Crystal record: ZnPbHg6S8 (Pm)

ZnPbHg6S8 was modelled from CdHg3Se4 (Pmn21) by replacing 50% of the Cd by Pb in an ordered pattern, then replacing Cd by Zn, then replacing Se by S.

Structure relaxed by PBEsol in the program VASP. Also run on that structure: G0W0@r2SCAN (VASP).

Computing times, on virtual CPUs of a shared Intel Xeon server
Method | k-points | One run
PBEsol (VASP) | 3×4×4 | not given
r2SCAN (GPAW) | 3×4×4 | 25 min on 8 CPUs
TASK (GPAW) | 3×4×4 | 25 min on 8 CPUs
M05 (VASP) | 2×2×2 | not given
HSE06 (VASP) | 4×6×6 | not given
G0W0@r2SCAN (VASP) | 2×2×2 | not given
One run is the wall time to compute the 16-atom cell from scratch, at fixed geometry with those k-points, plus any analysis of its bands, orbitals and charges, which differs between methods. HSE06 (VASP) takes its exact exchange from every second k-point along each axis.

The G0W0@r2SCAN gap is rough, as its basis and k-mesh aren't fully converged. Spin-orbit coupling is left out of the properties listed below, though the crystal holds Hg and Pb. The formation energy's elemental references include the S8 molecule.

The crystal is monoclinic (Pm). Its primitive cell in POSCAR format:
ZnPbHg6S8
1.0
8.3182 0 0
0 7.218 0.0308
0 0.029 6.7979
S Pb Zn Hg
8 1 1 6
Direct
0 0.7841 0.3659
0.5 0.1437 0.8775
0 0.1784 0.9171
0.5 0.8379 0.3426
0.2674 0.3436 0.3725
0.2683 0.6827 0.8801
0.7326 0.3436 0.3725
0.7317 0.6827 0.8801
0 0.1523 0.5016
0.5 0.8367 0.9966
0 0.8321 0.9969
0.5 0.1541 0.5027
0.2654 0.6701 0.5068
0.2648 0.3439 0.9986
0.7346 0.6701 0.5068
0.7352 0.3439 0.9986

At 0 K, the machine-learned potential PET-OMAD-S finds a vibration that is very soft or unstable.

Property | Method and value
Band gap (eV) | PBEsol gives 0.19, G0W0@r2SCAN gives 0.98
Formation energy (eV/atom) | PBEsol gives −0.246
Volume per atom (Å³) | PBEsol gives 25.51

M05 typically makes a semiconductor's gap 0.8 eV too wide. The hybrid M05 in the program VASP disagrees on the band gap, giving 1.88 eV. Local-orbital PBEsol in the program SIESTA has no result, as its relaxation didn't settle in 14 steps.